Monoclinic RbCu2AgTeSe from first principles

RbCu2AgTeSe was modelled from CsCu3SSe (P3m1) by replacing Cs by Rb, then replacing S by Te, then replacing 33.3% of the Cu by Ag in an ordered pattern.

Structure relaxed by HSE06 in our DFT code. Relaxed separately: r2SCAN (our DFT code) and the machine-learned potential MACE-MPA-0.

Computing times, on virtual CPUs of a shared Intel Xeon server
Method | k-points | One run
HSE06 (our DFT code) | 4×4×3 | 2.3 min on 2 CPUs
r2SCAN (our DFT code) | 5×5×4 | 2.8 min on 1 CPU
MS2 (GPAW) | 5×5×4 | not given
DD-r2SCANH (our DFT code) | 3×3×2 | 2.8 min on 1 CPU
MACE-MPA-0 | n/a | under 1 s on 1 CPU
One run is the wall time to compute the 6-atom cell from scratch, at fixed geometry with those k-points, plus any analysis of its bands, orbitals and charges, which differs between methods. One run of DD-r2SCANH (our DFT code) leaves out the run for its permittivity. Semilocal runs correct the energies, forces and stresses of HSE06 (our DFT code) for a coarse k-mesh, and a single run's time leaves them out.

Spin-orbit coupling is left out of the properties listed below, though the crystal holds Te.

data_RbCu2AgTeSe
_symmetry_space_group_name_H-M 'Cm'
_symmetry_Int_Tables_number 8
_cell_length_a 10.091
_cell_length_b 5.517
_cell_length_c 7.059
_cell_angle_alpha 90
_cell_angle_beta 91.97
_cell_angle_gamma 90
loop_
_atom_site_label
_atom_site_fract_x
_atom_site_fract_y
_atom_site_fract_z
Te1 0.3203 0 0.7638
Ag1 0.5024 0 0.4976
Cu1 0.2501 0.2522 0.4902
Se1 0.6773 0 0.2461
Rb1 0.9997 0 0.0319

Rb has 3 Se at 3.59 to 3.63 and 3 Te at 3.77 to 3.80 Å.

Property | HSE06 | r2SCAN | MACE-MPA-0
Band gap (eV) | 2.43 | 1.43 | n/a
Formation energy (eV/atom) | −0.514 | −0.435 | −0.371
Volume per atom (Å³) | 32.73 | 30.88 | 31.91
Bulk modulus (GPa) | n/a | n/a | 14
Harmonic-mean electron mass (m_e) | n/a | 0.411 | n/a
Harmonic-mean hole mass (m_e) | n/a | 0.54 | n/a

In HSE06 the gap is indirect. LDA in our DFT code disagrees on the volume per atom, giving 27.55 Å³. Local-orbital LDA in the program CP2K disagrees on the volume per atom, giving 27.94 Å³.

At 0 K, HSE06 finds no imaginary vibration at the zone centre. Its HSE06 energy of mixing from RbCu3TeSe and RbAg3TeSe in the P3m1 structure is −4 meV/atom.